Rb2AgZrOF5 (I4mm)

This crystal was derived from Rb2NaZrOF5 (I4mm) by replacing Na by Ag.

The geometry is from r2SCAN (our DFT code, 500 eV cutoff) under symmetry constraints. Values from the hybrid HSE06 (VASP) and PBEsol (our DFT code) follow a separate relaxation.

Computing times, on virtual CPUs of a shared AMD EPYC server
Method | k-points | One run
r2SCAN (our DFT code) | 5×5×5 | 48 s on 1 CPU
PBEsol (our DFT code) | 5×5×5 | 27 s on 1 CPU
r2SCAN+D3(BJ)-ATM (our DFT code) | 5×5×5 | 26 s on 1 CPU
HSE06 (VASP) | 3×3×3 | not given
sX-LDA (VASP) | 3×3×3 | not given
One run is the wall time to compute the 10-atom cell from scratch, at fixed geometry with those k-points, plus any analysis of its bands, orbitals and charges, which differs between methods. Semilocal runs correct the energies, forces and stresses of HSE06 (VASP) and sX-LDA (VASP) for a coarse k-mesh, and a single run's time leaves them out.

A machine-learned potential finds that this structure, once disturbed, distorts and gains at least 11 meV per atom. The HSE06 k-mesh is coarse, which can put its gap about 0.05 eV off.

The crystal is tetragonal (I4mm). Its primitive cell in POSCAR format:
Rb2AgZrOF5
1.0
-3.2538 3.2538 4.2497
3.2538 -3.2538 4.2497
3.2538 3.2538 -4.2497
O F Ag Rb Zr
1 5 1 2 1
Direct
0.9823 0.9823 0
0.5038 0.5038 0
0.9576 0.9576 0.4433
0.9576 0.5143 0
0.5143 0.5143 0.5567
0.5143 0.9576 0
0.2364 0.2364 0
0.502 0.002 0.5
0.002 0.502 0.5
0.7626 0.7626 0

Zr has 5 F at 2.05 to 2.20 and 1 O at 1.87 Å.

Property | Method and value
Band gap (eV) | r2SCAN gives 3.22, HSE06 gives 4.47, PBEsol gives 2.72
Formation energy (eV/atom) | r2SCAN gives −3.005, HSE06 gives −2.910, PBEsol gives −2.750
Volume per atom (Å³) | r2SCAN gives 18.00, HSE06 gives 18.62, PBEsol gives 18.05
Harmonic-mean electron mass (m_e) | r2SCAN gives 0.568, PBEsol gives 0.557
Harmonic-mean hole mass (m_e) | r2SCAN gives 1.67, PBEsol gives 1.63
Long-wavelength refractive index | r2SCAN gives 1.58, PBEsol gives 1.64

In r2SCAN the gap is indirect; the valence edge is mainly Ag d.

At 0 K, r2SCAN finds it unstable, with imaginary vibration at the zone centre (down to 59i cm⁻¹).